Relaxed structures: Hf2CSi

In Hf2CSi, one Si atom in 8 was replaced by Al, Sb or Bi. All runs used one cell of 32 atoms, in which the atoms and the lattice relaxed.

Al substituting for Si in Hf2CSi (Pmn21), 1 in 8, relaxed in PBEsol:
32
Lattice="-6.3617 0.0273 -5.4034 6.3617 0.0273 -5.4034 0 -7.0921 -5.3691" pbc="T T T"
Hf 0 -6.229 -14.424
C 0 -2.245 -12.262
Si -3.142 -5.664 -11.715
Si 3.142 -5.664 -11.715
Al 0 -5.583 -11.513
Hf -3.188 -3.339 -10.17
Hf 3.188 -3.339 -10.17
Hf 0 -3.189 -10.099
C -1.526 -4.798 -9.738
C 1.526 -4.798 -9.738
C -4.789 -4.761 -9.597
C 4.789 -4.761 -9.597
Hf -3.184 -6.192 -9.025
Hf 3.184 -6.192 -9.025
Si -1.736 -1.346 -8.983
Si 1.736 -1.346 -8.983
Hf 0 -6.274 -8.923
Hf -4.77 -3.689 -7.454
Hf -1.601 -3.739 -7.473
Hf 1.601 -3.739 -7.473
Hf 4.77 -3.689 -7.454
C -3.169 -2.284 -6.866
C 0 -2.303 -6.926
C 3.169 -2.284 -6.866
Si 0 -5.673 -6.26
Hf -1.586 -0.855 -6.308
Hf 1.586 -0.855 -6.308
Hf -4.765 -0.806 -6.317
Hf 4.765 -0.806 -6.317
Hf 0 -3.33 -4.74
Si -1.686 -1.387 -3.591
Si 1.686 -1.387 -3.591

Sb substituting for Si in Hf2CSi (Pmn21), 1 in 8, relaxed in PBEsol:
32
Lattice="-6.4016 -0.0017 -5.5575 6.4016 -0.0017 -5.5575 0 -7.1365 -5.5597" pbc="T T T"
Hf 0 -6.269 -15.005
C 0 -2.385 -12.558
Si -3.162 -5.794 -12.122
Sb 0 -5.78 -12.091
Si 3.162 -5.794 -12.122
Hf -3.174 -3.364 -10.435
Hf 3.174 -3.364 -10.435
Hf 0 -3.315 -10.377
C -4.796 -4.743 -9.843
C 4.796 -4.743 -9.843
C -1.594 -4.729 -9.722
C 1.594 -4.729 -9.722
Hf -3.196 -6.24 -9.353
Hf 3.196 -6.24 -9.353
Si -1.631 -1.335 -9.343
Si 1.631 -1.335 -9.343
Hf 0 -6.243 -9.246
Hf -4.789 -3.726 -7.699
Hf 4.789 -3.726 -7.699
Hf -1.612 -3.819 -7.622
Hf 1.612 -3.819 -7.622
C -3.213 -2.399 -7.026
C 0 -2.429 -7.035
C 3.213 -2.399 -7.026
Si 0 -5.798 -6.559
Hf -1.635 -0.959 -6.566
Hf 1.635 -0.959 -6.566
Hf -4.806 -0.883 -6.567
Hf 4.806 -0.883 -6.567
Hf 0 -3.342 -4.879
Si -1.608 -1.352 -3.782
Si 1.608 -1.352 -3.782

Bi substituting for Si in Hf2CSi (Pmn21), 1 in 8, relaxed in PBEsol:
32
Lattice="-6.4096 -0.0053 -5.5795 6.4096 -0.0053 -5.5795 0 -7.1605 -5.5863" pbc="T T T"
Hf 0 -6.301 -15.109
C 0 -2.403 -12.578
Si -3.146 -5.829 -12.19
Si 3.146 -5.829 -12.19
Bi 0 -5.806 -12.134
Hf -3.171 -3.385 -10.482
Hf 3.171 -3.385 -10.482
Hf 0 -3.299 -10.387
C -4.803 -4.756 -9.891
C 4.803 -4.756 -9.891
C -1.59 -4.736 -9.742
C 1.59 -4.736 -9.742
Hf -3.199 -6.251 -9.401
Hf 3.199 -6.251 -9.401
Si -1.664 -1.33 -9.392
Si 1.664 -1.33 -9.392
Hf 0 -6.258 -9.251
Hf -4.796 -3.717 -7.747
Hf 4.796 -3.717 -7.747
Hf -1.621 -3.851 -7.642
Hf 1.621 -3.851 -7.642
C 0 -2.463 -7.061
C -3.221 -2.42 -7.045
C 3.221 -2.42 -7.045
Si 0 -5.832 -6.596
Hf -1.647 -0.998 -6.599
Hf 1.647 -0.998 -6.599
Hf -4.814 -0.892 -6.598
Hf 4.814 -0.892 -6.598
Hf 0 -3.351 -4.902
Si -1.617 -1.354 -3.806
Si 1.617 -1.354 -3.806
